Triclinic CaBaP2Te3Se3 from first principles

This crystal was built from CaMgP2Se6 (R3) by replacing 50% of the Se by Te in an ordered pattern, then replacing Mg by Ba.

Method
HSE06+D3: hybrid DFT (VASP), gave the structure
r2SCAN+D3(BJ): meta-GGA DFT (VASP), relaxed for itself
PET-MAD-S 1.6+D3(BJ): machine-learned potential, relaxed for itself

Computing times, on virtual CPUs of a shared Intel Xeon server
Method | k-points | One run
HSE06+D3 (VASP) | 3×3×3 | not given
r2SCAN+D3(BJ) (VASP) | 4×4×4 | not given
GLLB-SC (GPAW) | 4×4×4 | 5.6 min on 2 CPUs
TASK (GPAW) | 4×4×4 | 5.2 min on 6 CPUs
M06-SX (VASP) | 2×2×2 | not given
PET-MAD-S 1.6+D3(BJ) | n/a | under 1 s on 1 CPU
One run is the wall time to compute the 10-atom cell from scratch, at fixed geometry with those k-points, plus any analysis of its bands, orbitals and charges, which differs between methods. Semilocal runs correct the energies, forces and stresses of HSE06+D3 (VASP) for a coarse k-mesh, and a single run's time leaves them out.

An atom moved by 1.3 Å as the cell relaxed, so its bonds may not be those that it was built with. The cell's proportions changed by 31% as it relaxed. Spin-orbit coupling is left out of the properties listed below, though the crystal holds Te. The formation energy's elemental references include orthorhombic P. HSE06+D3 (VASP): In tests on layered crystals, this functional mostly had a layer's own lattice within 1%, but put the layers 2 to 3% too far apart. The HSE06+D3 k-mesh is coarse, which can put its gap about 0.05 eV off.

Structure
The crystal is triclinic (P1). Its primitive cell in fractional coordinates:
a, b, c = 8.493, 7.951, 7.655 Å; α, β, γ = 56.14°, 53.81°, 50.46°
Ba 0.6481 0.6209 0.5415
P 0.3293 0.3828 0.4489
P 0.3285 0.2784 0.2329
Ca 0.0302 0.0259 0.1192
Te 0.5984 0.5283 0.1728
Te 0.1102 0.0775 0.4675
Te 0.1692 0.6226 0.9641
Se 0.4283 0.0779 0.722
Se 0.9998 0.6547 0.5654
Se 0.6736 0.0466 0.0815

Properties
Band gap (eV): HSE06+D3 gives 2.04, r2SCAN+D3(BJ) gives 1.58
Formation energy (eV/atom): r2SCAN+D3(BJ) gives −0.902, PET-MAD-S 1.6+D3(BJ) gives −0.918
Volume per atom (Å³): HSE06+D3 gives 30.78, r2SCAN+D3(BJ) gives 30.39, PET-MAD-S 1.6+D3(BJ) gives 30.13
Bulk modulus (GPa): PET-MAD-S 1.6+D3(BJ) gives 26

Stability
At 0 K, PET-MAD-S 1.6+D3(BJ) finds no imaginary vibration in a supercell of 80 atoms.